Relaxed structures: TlAuP2

Films of TlAuP2 with (11-20) faces were cut to different thicknesses. Each has the bulk's composition, and bare surfaces. Indices refer to the conventional cell of the ordered crystal (R3m). The in-plane lattice was held at the bulk's, and all atoms relaxed.

The (11-20) surface of TlAuP2 (R3m), 4.0 Å film, relaxed in PBEsol (VASP):
8
Lattice="7.0743 0.0007 0 -2.308 6.6061 0 0 0 15.0202" pbc="T T F"
P 3.811 2.345 5.98
P -1.073 5.633 6.643
Au 5.658 3.394 6.978
Tl 3.483 0.19 7.341
Tl 2.329 3.493 7.679
Au 6.812 0.091 8.042
P 0.081 2.33 8.377
P 2.657 5.648 9.04

The (11-20) surface of TlAuP2 (R3m), 6.1 Å film, relaxed in PBEsol (VASP):
12
Lattice="7.0743 0.0007 0 -2.308 6.6061 0 0 0 17.0404" pbc="T T F"
P 3.255 2.824 6.029
Tl 3.587 0.461 6.77
Au 5.39 3.11 6.908
P -0.577 5.159 7.446
Au 0.178 0.07 8.52
P -0.084 2.361 8.52
Tl 2.382 3.264 8.52
P 2.775 5.883 8.52
P -0.577 5.159 9.594
Au 5.39 3.11 10.132
Tl 3.587 0.461 10.27
P 3.255 2.824 11.012

The (11-20) surface of TlAuP2 (R3m), 8.1 Å film, relaxed in PBEsol (VASP):
16
Lattice="7.0743 0.0007 0 -2.308 6.6061 0 0 0 19.0606" pbc="T T F"
P 3.575 2.563 5.971
P -1.046 5.49 6.666
Tl 3.479 0.236 6.972
Au 5.573 3.259 7.001
Tl 2.371 3.314 8.155
Au 0.153 0.038 8.357
P -0.083 2.401 8.645
P 2.66 5.823 8.754
P 3.814 2.52 10.307
P -1.237 5.704 10.416
Au -1.001 3.341 10.703
Tl 3.525 0.011 10.905
Tl 2.325 3.539 12.089
Au 4.419 6.562 12.06
P 0.108 2.187 12.395
P 2.421 5.866 13.09
